Relaxed structures: Na3SbS4

In Na3SbS4, a fraction x of the Na atoms was replaced by K. Every composition used one cell of 8 atoms with 3 of these sites, and the atoms and the lattice relaxed.

Na3SbS4 (I-43m), relaxed in r2SCAN:
{"group": "I-43m", "cell": {"a": 7.177}, "sites": [["Na", "6b", 0, 0, 0.5], ["S", "8c", 0.1887, 0.1887, 0.8113], ["Sb", "2a", 0, 0, 0]]}
